Relaxed structures: TiSi2C3

In TiSi2C3, every Ti atom was replaced by Zr, Nb, Mo or Hf. Each began in the structure of TiSi2C3, and the atoms and the lattice relaxed within its symmetry.

TiSi2C3 (P3m1), relaxed in r2SCAN (VASP):
{"group": "P3m1", "cell": {"a": 3.155, "c": 15.658}, "sites": [["C", "1a", 0, 0, 0.1976], ["C", "1a", 0, 0, 0.5349], ["C", "1b", "1/3", "2/3", 0.379], ["C", "1b", "1/3", "2/3", 0.8784], ["C", "1c", "2/3", "1/3", 0.0388], ["C", "1c", "2/3", "1/3", 0.7192], ["Si", "1b", "1/3", "2/3", 0.0003], ["Si", "1b", "1/3", "2/3", 0.4981], ["Si", "1c", "2/3", "1/3", 0.1611], ["Si", "1c", "2/3", "1/3", 0.8396], ["Ti", "1a", 0, 0, 0.3309], ["Ti", "1a", 0, 0, 0.6684]]}

TiSi2C3 (P3m1), relaxed in LDA (Quantum ESPRESSO):
{"group": "P3m1", "cell": {"a": 3.126, "c": 15.497}, "sites": [["C", "1a", 0, 0, 0.1983], ["C", "1a", 0, 0, 0.5347], ["C", "1b", "1/3", "2/3", 0.3787], ["C", "1b", "1/3", "2/3", 0.8782], ["C", "1c", "2/3", "1/3", 0.0391], ["C", "1c", "2/3", "1/3", 0.7183], ["Si", "1b", "1/3", "2/3", 0.0006], ["Si", "1b", "1/3", "2/3", 0.4982], ["Si", "1c", "2/3", "1/3", 0.162], ["Si", "1c", "2/3", "1/3", 0.8394], ["Ti", "1a", 0, 0, 0.331], ["Ti", "1a", 0, 0, 0.6677]]}

TiSi2C3 (P3m1), relaxed in PBEsol (CP2K):
{"group": "P3m1", "cell": {"a": 3.153, "c": 15.637}, "sites": [["C", "1a", 0, 0, 0.1985], ["C", "1a", 0, 0, 0.5349], ["C", "1b", "1/3", "2/3", 0.3786], ["C", "1b", "1/3", "2/3", 0.8781], ["C", "1c", "2/3", "1/3", 0.0392], ["C", "1c", "2/3", "1/3", 0.7181], ["Si", "1b", "1/3", "2/3", 0.0005], ["Si", "1b", "1/3", "2/3", 0.4982], ["Si", "1c", "2/3", "1/3", 0.162], ["Si", "1c", "2/3", "1/3", 0.8391], ["Ti", "1a", 0, 0, 0.3311], ["Ti", "1a", 0, 0, 0.6678]]}

ZrSi2C3 (P3m1), unstable to distortion according to a learned potential, relaxed in r2SCAN (VASP):
{"group": "P3m1", "cell": {"a": 3.233, "c": 16.295}, "sites": [["C", "1a", 0, 0, 0.1879], ["C", "1a", 0, 0, 0.5322], ["C", "1b", "1/3", "2/3", 0.3838], ["C", "1b", "1/3", "2/3", 0.882], ["C", "1c", "2/3", "1/3", 0.0356], ["C", "1c", "2/3", "1/3", 0.7304], ["Si", "1b", "1/3", "2/3", 0.4974], ["Si", "1b", "1/3", "2/3", 0.9994], ["Si", "1c", "2/3", "1/3", 0.1533], ["Si", "1c", "2/3", "1/3", 0.8457], ["Zr", "1a", 0, 0, 0.327], ["Zr", "1a", 0, 0, 0.6715]]}

ZrSi2C3 (P3m1), unstable to distortion according to a learned potential, relaxed in LDA (Quantum ESPRESSO):
{"group": "P3m1", "cell": {"a": 3.198, "c": 16.158}, "sites": [["C", "1a", 0, 0, 0.188], ["C", "1a", 0, 0, 0.532], ["C", "1b", "1/3", "2/3", 0.3839], ["C", "1b", "1/3", "2/3", 0.882], ["C", "1c", "2/3", "1/3", 0.0357], ["C", "1c", "2/3", "1/3", 0.7303], ["Si", "1b", "1/3", "2/3", 0.4979], ["Si", "1b", "1/3", "2/3", 0.9997], ["Si", "1c", "2/3", "1/3", 0.1537], ["Si", "1c", "2/3", "1/3", 0.846], ["Zr", "1a", 0, 0, 0.3264], ["Zr", "1a", 0, 0, 0.6708]]}

ZrSi2C3 (P3m1), unstable to distortion according to a learned potential, relaxed in PBEsol (CP2K):
{"group": "P3m1", "cell": {"a": 3.226, "c": 16.285}, "sites": [["C", "1a", 0, 0, 0.1886], ["C", "1a", 0, 0, 0.5322], ["C", "1b", "1/3", "2/3", 0.3836], ["C", "1b", "1/3", "2/3", 0.8818], ["C", "1c", "2/3", "1/3", 0.0359], ["C", "1c", "2/3", "1/3", 0.7297], ["Si", "1b", "1/3", "2/3", 0.4978], ["Si", "1b", "1/3", "2/3", 0.9997], ["Si", "1c", "2/3", "1/3", 0.1541], ["Si", "1c", "2/3", "1/3", 0.8455], ["Zr", "1a", 0, 0, 0.3267], ["Zr", "1a", 0, 0, 0.6707]]}

NbSi2C3 (P3m1), relaxed in r2SCAN (VASP):
{"group": "P3m1", "cell": {"a": 3.166, "c": 16.108}, "sites": [["C", "1a", 0, 0, 0.1918], ["C", "1a", 0, 0, 0.5311], ["C", "1b", "1/3", "2/3", 0.3797], ["C", "1b", "1/3", "2/3", 0.8813], ["C", "1c", "2/3", "1/3", 0.0372], ["C", "1c", "2/3", "1/3", 0.7268], ["Nb", "1a", 0, 0, 0.3262], ["Nb", "1a", 0, 0, 0.6696], ["Si", "1b", "1/3", "2/3", 0.5022], ["Si", "1b", "1/3", "2/3", 0], ["Si", "1c", "2/3", "1/3", 0.1561], ["Si", "1c", "2/3", "1/3", 0.8443]]}

NbSi2C3 (P3m1), relaxed in PBEsol (CP2K):
{"group": "P3m1", "cell": {"a": 3.161, "c": 16.118}, "sites": [["C", "1a", 0, 0, 0.1924], ["C", "1a", 0, 0, 0.532], ["C", "1b", "1/3", "2/3", 0.3798], ["C", "1b", "1/3", "2/3", 0.8811], ["C", "1c", "2/3", "1/3", 0.0373], ["C", "1c", "2/3", "1/3", 0.7262], ["Nb", "1a", 0, 0, 0.3258], ["Nb", "1a", 0, 0, 0.6689], ["Si", "1b", "1/3", "2/3", 0.0001], ["Si", "1b", "1/3", "2/3", 0.502], ["Si", "1c", "2/3", "1/3", 0.1566], ["Si", "1c", "2/3", "1/3", 0.8441]]}

MoSi2C3 (P3m1), relaxed in r2SCAN (VASP):
{"group": "P3m1", "cell": {"a": 3.098, "c": 16.158}, "sites": [["C", "1a", 0, 0, 0.1924], ["C", "1a", 0, 0, 0.5355], ["C", "1b", "1/3", "2/3", 0.3805], ["C", "1b", "1/3", "2/3", 0.8814], ["C", "1c", "2/3", "1/3", 0.0373], ["C", "1c", "2/3", "1/3", 0.7266], ["Mo", "1a", 0, 0, 0.3234], ["Mo", "1a", 0, 0, 0.6678], ["Si", "1b", "1/3", "2/3", 0.5012], ["Si", "1b", "1/3", "2/3", 0.9998], ["Si", "1c", "2/3", "1/3", 0.156], ["Si", "1c", "2/3", "1/3", 0.8442]]}

MoSi2C3 (P3m1), relaxed in LDA (Quantum ESPRESSO):
{"group": "P3m1", "cell": {"a": 3.065, "c": 16.041}, "sites": [["C", "1a", 0, 0, 0.1931], ["C", "1a", 0, 0, 0.5362], ["C", "1b", "1/3", "2/3", 0.3806], ["C", "1b", "1/3", "2/3", 0.8815], ["C", "1c", "2/3", "1/3", 0.0375], ["C", "1c", "2/3", "1/3", 0.7265], ["Mo", "1a", 0, 0, 0.3228], ["Mo", "1a", 0, 0, 0.667], ["Si", "1b", "1/3", "2/3", 0.5011], ["Si", "1b", "1/3", "2/3", 0.9998], ["Si", "1c", "2/3", "1/3", 0.1561], ["Si", "1c", "2/3", "1/3", 0.844]]}

HfSi2C3 (P3m1), relaxed in r2SCAN (VASP):
{"group": "P3m1", "cell": {"a": 3.229, "c": 16.135}, "sites": [["C", "1a", 0, 0, 0.1903], ["C", "1a", 0, 0, 0.533], ["C", "1b", "1/3", "2/3", 0.3828], ["C", "1b", "1/3", "2/3", 0.8811], ["C", "1c", "2/3", "1/3", 0.0363], ["C", "1c", "2/3", "1/3", 0.7278], ["Hf", "1a", 0, 0, 0.3282], ["Hf", "1a", 0, 0, 0.671], ["Si", "1b", "1/3", "2/3", 0.4973], ["Si", "1b", "1/3", "2/3", 0.9995], ["Si", "1c", "2/3", "1/3", 0.1549], ["Si", "1c", "2/3", "1/3", 0.8442]]}

HfSi2C3 (P3m1), relaxed in LDA (Quantum ESPRESSO):
{"group": "P3m1", "cell": {"a": 3.195, "c": 16.025}, "sites": [["C", "1a", 0, 0, 0.1899], ["C", "1a", 0, 0, 0.5327], ["C", "1b", "1/3", "2/3", 0.383], ["C", "1b", "1/3", "2/3", 0.8813], ["C", "1c", "2/3", "1/3", 0.0362], ["C", "1c", "2/3", "1/3", 0.7281], ["Hf", "1a", 0, 0, 0.3274], ["Hf", "1a", 0, 0, 0.6704], ["Si", "1b", "1/3", "2/3", 0.4977], ["Si", "1b", "1/3", "2/3", 0.9997], ["Si", "1c", "2/3", "1/3", 0.155], ["Si", "1c", "2/3", "1/3", 0.8447]]}

HfSi2C3 (P3m1), relaxed in PBEsol (CP2K):
{"group": "P3m1", "cell": {"a": 3.223, "c": 16.086}, "sites": [["C", "1a", 0, 0, 0.1913], ["C", "1a", 0, 0, 0.5329], ["C", "1b", "1/3", "2/3", 0.3824], ["C", "1b", "1/3", "2/3", 0.8806], ["C", "1c", "2/3", "1/3", 0.0366], ["C", "1c", "2/3", "1/3", 0.7265], ["Hf", "1a", 0, 0, 0.3286], ["Hf", "1a", 0, 0, 0.6703], ["Si", "1b", "1/3", "2/3", 0.4976], ["Si", "1b", "1/3", "2/3", 0.9998], ["Si", "1c", "2/3", "1/3", 0.1561], ["Si", "1c", "2/3", "1/3", 0.8435]]}

NbSi2C3 (P3m1), held on the lattice of TiSi2C3, relaxed in r2SCAN (VASP):
{"group": "P3m1", "cell": {"a": 3.155, "c": 15.658}, "sites": [["C", "1a", 0, 0, 0.1922], ["C", "1a", 0, 0, 0.5291], ["C", "1b", "1/3", "2/3", 0.3797], ["C", "1b", "1/3", "2/3", 0.8808], ["C", "1c", "2/3", "1/3", 0.0374], ["C", "1c", "2/3", "1/3", 0.7257], ["Nb", "1a", 0, 0, 0.3275], ["Nb", "1a", 0, 0, 0.6686], ["Si", "1b", "1/3", "2/3", 0.0007], ["Si", "1b", "1/3", "2/3", 0.5027], ["Si", "1c", "2/3", "1/3", 0.1575], ["Si", "1c", "2/3", "1/3", 0.8444]]}

NbSi2C3 (P3m1), held on the lattice of TiSi2C3, relaxed in LDA (Quantum ESPRESSO):
{"group": "P3m1", "cell": {"a": 3.126, "c": 15.497}, "sites": [["C", "1a", 0, 0, 0.1922], ["C", "1a", 0, 0, 0.5294], ["C", "1b", "1/3", "2/3", 0.3799], ["C", "1b", "1/3", "2/3", 0.8807], ["C", "1c", "2/3", "1/3", 0.0374], ["C", "1c", "2/3", "1/3", 0.7253], ["Nb", "1a", 0, 0, 0.3271], ["Nb", "1a", 0, 0, 0.6682], ["Si", "1b", "1/3", "2/3", 0.001], ["Si", "1b", "1/3", "2/3", 0.5026], ["Si", "1c", "2/3", "1/3", 0.1579], ["Si", "1c", "2/3", "1/3", 0.8446]]}

NbSi2C3 (P3m1), held on the lattice of TiSi2C3, relaxed in PBEsol (CP2K):
{"group": "P3m1", "cell": {"a": 3.153, "c": 15.637}, "sites": [["C", "1a", 0, 0, 0.1926], ["C", "1a", 0, 0, 0.5297], ["C", "1b", "1/3", "2/3", 0.3796], ["C", "1b", "1/3", "2/3", 0.8806], ["C", "1c", "2/3", "1/3", 0.0375], ["C", "1c", "2/3", "1/3", 0.7249], ["Nb", "1a", 0, 0, 0.3273], ["Nb", "1a", 0, 0, 0.6682], ["Si", "1b", "1/3", "2/3", 0.001], ["Si", "1b", "1/3", "2/3", 0.5026], ["Si", "1c", "2/3", "1/3", 0.158], ["Si", "1c", "2/3", "1/3", 0.8442]]}
